Relaxed structures: Ag2O3

In Ag2O3, every Ag atom was replaced by Cu or Au. Each began in the structure of Ag2O3, and the atoms and the lattice relaxed within its symmetry.

Ag2O3 (Fdd2), relaxed in PBEsol0 (our DFT code):
{"group": "Fdd2", "cell": {"a": 10.337, "b": 12.655, "c": 3.704}, "sites": [["Ag", "16b", 0.1171, 0.2037, 0.9975], ["O", "8a", 0, 0, 0.0733], ["O", "16b", 0.0187, 0.3319, 0.1262]]}

Ag2O3 (Fdd2), relaxed in PBEsol+U+D3 (SIESTA):
{"group": "Fdd2", "cell": {"a": 10.567, "b": 12.922, "c": 3.533}, "sites": [["Ag", "16b", 0.1185, 0.2977, 0.498], ["O", "8a", 0, 0, 0.8869], ["O", "16b", 0.0156, 0.1673, 0.3982]]}

Cu2O3 (Fdd2), relaxed in PBEsol0 (our DFT code):
{"group": "Fdd2", "cell": {"a": 9.454, "b": 11.621, "c": 3.479}, "sites": [["Cu", "16b", 0.1163, 0.2968, 0.5009], ["O", "8a", 0, 0, 0.9331], ["O", "16b", 0.0182, 0.1684, 0.3722]]}

Cu2O3 (Fdd2), relaxed in PBEsol+U+D3 (SIESTA):
{"group": "Fdd2", "cell": {"a": 9.587, "b": 11.963, "c": 3.299}, "sites": [["Cu", "16b", 0.1167, 0.2983, 0.496], ["O", "8a", 0, 0, 0.8959], ["O", "16b", 0.0163, 0.1674, 0.3957]]}

Au2O3 (Fdd2), relaxed in r2SCAN (our DFT code):
{"group": "Fdd2", "cell": {"a": 10.535, "b": 12.867, "c": 3.91}, "sites": [["Au", "16b", 0.1167, 0.2955, 0.5027], ["O", "8a", 0, 0, 0.9379], ["O", "16b", 0.0187, 0.1679, 0.3679]]}

Au2O3 (Fdd2), relaxed in PBEsol0 (our DFT code):
{"group": "Fdd2", "cell": {"a": 10.411, "b": 12.697, "c": 3.865}, "sites": [["Au", "16b", 0.1167, 0.2044, 0.9958], ["O", "8a", 0, 0, 0.0575], ["O", "16b", 0.0202, 0.3315, 0.1359]]}

Cu2O3 (Fdd2), held on the lattice of Ag2O3, relaxed in r2SCAN (our DFT code):
{"group": "Fdd2", "cell": {"a": 10.495, "b": 12.902, "c": 3.695}, "sites": [["Cu", "16b", 0.1131, 0.2044, 0.9968], ["O", "8a", 0, 0, 0.0026], ["O", "16b", 0.0296, 0.3278, 0.1624]]}

Cu2O3 (Fdd2), held on the lattice of Ag2O3, relaxed in PBEsol (our DFT code):
{"group": "Fdd2", "cell": {"a": 10.436, "b": 12.819, "c": 3.702}, "sites": [["Cu", "16b", 0.1125, 0.2964, 0.5032], ["O", "8a", 0, 0, 0.9979], ["O", "16b", 0.0288, 0.1719, 0.3375]]}

Cu2O3 (Fdd2), held on the lattice of Ag2O3, relaxed in PBEsol0 (our DFT code):
{"group": "Fdd2", "cell": {"a": 10.336, "b": 12.652, "c": 3.706}, "sites": [["Cu", "16b", 0.1137, 0.2046, 0.9962], ["O", "8a", 0, 0, 0.0012], ["O", "16b", 0.0312, 0.3276, 0.1636]]}

Cu2O3 (Fdd2), held on the lattice of Ag2O3, relaxed in HSE06 (our DFT code):
{"group": "Fdd2", "cell": {"a": 10.434, "b": 12.742, "c": 3.819}, "sites": [["Cu", "16b", 0.1136, 0.2952, 0.5032], ["O", "8a", 0, 0, 0.0043], ["O", "16b", 0.0311, 0.1727, 0.3343]]}
